Magnetic moments of K2In2Fe2O7 (P-31m)

The starting structure is that of Rb2In4O7 (P-31m), with the In on one of its sites replaced by Fe, and Rb replaced by K.

Method
VASP relaxed the atoms and the lattice in PBE+U, with PBE PAW potentials (O, K_sv, Fe_pv, In_d), a 520 eV cutoff, Gaussian smearing of 0.05 eV, U = 5.3 eV on Fe d and 4×3×3 k-points along the computed cell's own vectors. r2SCAN was run once at that geometry, with no U, from the same starting spins. The spins are collinear and spin–orbit coupling is left out, so no moment has an orbital part. An atom's moment is the part within a sphere round it, so the atoms' moments needn't add up to the cell's. In a test, such moments on V to Ni lay typically 0.2 to 0.4 μB from measured ordered moments. In a test, a search of spin orders like the one below ended with antiparallel spins for three in four known antiferromagnets, and with parallel ones for seven in eight ferromagnets.

Computing times, on virtual CPUs of a shared server
Method | k-points | Work | Runs | Total CPU time
PBE+U (VASP) | 4×3×3 | 1 cell of 26 atoms, relaxed | 8 | 4.8 h
r2SCAN (VASP) | 4×3×3 | 1 cell of 26 atoms, fixed geometry | 1 | 81 min
A total includes any relaxation, mostly from another method's geometry, and further runs for band edges, spin states, other properties or references, whose cells and meshes can differ.

The PBE+U formation energy is against the pure elements, each relaxed by the same method but with no U on Fe. It includes the fitted corrections of Wang et al. (2021) that the Materials Project uses: −0.687 eV for each O and −2.256 eV for each Fe. In a test on known compounds, such values lay typically 0.05 eV per atom from measured enthalpies, and over 0.18 in one case of ten. It doesn't show whether the crystal is stable against other compounds.

Results
Net spin moment of the 26-atom cell: PBE+U gives 0.00 μB, r2SCAN gives 0.00 μB
Formation energy: PBE+U gives −1.855 eV/atom
Volume: PBE+U gives 14.42 Å³ per atom

In PBE+U the state given has antiparallel spins that cancel, and a gap at the computed k-points. Its spins started with sizes of 5 μB on Fe. The cell was doubled to hold this order. The crystal was first relaxed from a start with parallel spins, and two other patterns of signs were then tried at that geometry. The lower lay 103 meV per atom of Fe below the first state, so it was relaxed in its turn and is the one given. The first had parallel spins, with a net moment of 20.00 μB for this cell. An order that wasn't tried may lie lower. The relaxation kept the symmetry of the atoms and their starting spins. Any distortions of under 0.02 Å were then averaged out.

Structure
The crystal is trigonal (P-31m). Its 26-atom cell in fractional coordinates:
a, b, c = 5.538, 7.059, 9.592 Å; α, β, γ = 90°, 90°, 90°
O 0.661 0.3238 0
O 0.6695 0.3238 0.6695
O 0.8305 0.6762 0.8305
O 0.3305 0.6762 0.6695
O 0.1695 0.3238 0.8305
O 0 0 0
O 0.339 0.6762 0
O 0.161 0.3238 0.5
O 0.1695 0.3238 0.1695
O 0.3305 0.6762 0.3305
O 0.8305 0.6762 0.1695
O 0.6695 0.3238 0.3305
O 0.5 0 0.5
O 0.839 0.6762 0.5
K 0 0 0.6667
K 0.5 0 0.8333
K 0.5 0 0.1667
K 0 0 0.3333
Fe 0 0.2638 0
Fe 0 0.7362 0
Fe 0.5 0.2638 0.5
Fe 0.5 0.7362 0.5
In 0.5 0.5 0.8333
In 0 0.5 0.6667
In 0 0.5 0.3333
In 0.5 0.5 0.1667

Spin moments in μB, in the same order of atoms:
PBE+U: 0.10 −0.11 −0.11 0.11 0.11 0.00 −0.10 −0.10 0.11 0.11 −0.11 −0.11 0.00 0.10 0.00 0.00 0.00 0.00 4.18 −4.18 −4.18 4.18 0.00 0.00 0.00 0.00
r2SCAN: 0.14 −0.15 −0.15 0.15 0.15 0.00 −0.14 −0.14 0.15 0.15 −0.15 −0.15 0.00 0.14 0.00 0.00 0.00 0.00 3.95 −3.95 −3.95 3.95 0.00 0.00 0.00 0.00